Computed properties of TiBrClI (P21/m)

This crystal was built from TiBr2I (Cmcm) by replacing 50% of the Br by Cl in an ordered pattern.

We optimised the atoms and lattice with plane-wave rev-vdW-DF2 in VASP, keeping the symmetry. We then ran r2SCAN+D3(BJ) (VASP) on the result.

Computing times, on virtual CPUs of a shared Intel Xeon server
Method | k-points | One run
rev-vdW-DF2 (VASP) | 6×6×6 | not given
r2SCAN+D3(BJ) (VASP) | 6×6×6 | not given
HSE06+D3(BJ) (VASP) | 4×4×4 | not given
PBEsol+DMFT (w2dynamics) | 6×6×6 | 11 min on 8 CPUs
One run is the wall time to compute the 8-atom cell from scratch, at fixed geometry with those k-points, plus any analysis of its bands, orbitals and charges, which differs between methods. DMFT's k-points and times are for primitive cells, which can have fewer atoms, and one run covers its bands and all the iterations of its loop.

The formation energy's elemental references include the Br2 molecule and the I2 molecule. The density of states is a broadened average over interpolated bands, and can be 20% or more from the value at the Fermi level itself. The spins were started parallel, and another order may lie lower. A review of the runs doubts the density of states, band gap and spin moment per atom, as the cell's symmetry or starting geometry may have kept it from a lower structure.

Property | Method and value
Formation energy (eV/atom) | rev-vdW-DF2 gives −1.482
Spin moment per atom (μB) | rev-vdW-DF2 gives 0.04, r2SCAN+D3(BJ) gives 0.04
Volume per atom (Å³) | rev-vdW-DF2 gives 29.12
Density of states within 0.4 eV of E_F (states/eV per atom) | rev-vdW-DF2 gives 1.08, r2SCAN+D3(BJ) gives 0.64

It has no band gap in rev-vdW-DF2, and the states at the Fermi level are mainly Ti d. Dynamical mean-field theory (PBEsol+DMFT in w2dynamics; U = 4.6 eV and J = 0.57 eV on Ti d; a static U of 3 eV on Br p and 4 eV on Cl p and 3 eV on I p) describes the paramagnet at 600 K. Such results depend on U and J, and some true Mott insulators stay metals. The paramagnet is a Fermi liquid. It has a mass enhancement of 1.6 and no large unscreened d moment.

data_TiBrClI
_symmetry_space_group_name_H-M 'P21/m'
_symmetry_Int_Tables_number 11
_cell_length_a 6.382
_cell_length_b 5.929
_cell_length_c 6.823
_cell_angle_alpha 90
_cell_angle_beta 115.52
_cell_angle_gamma 90
loop_
_atom_site_label
_atom_site_fract_x
_atom_site_fract_y
_atom_site_fract_z
Ti1 0 0 0
Cl1 0.7069 0.25 0.0079
Br1 0.0348 0.25 0.7074
I1 0.344 0.25 0.3226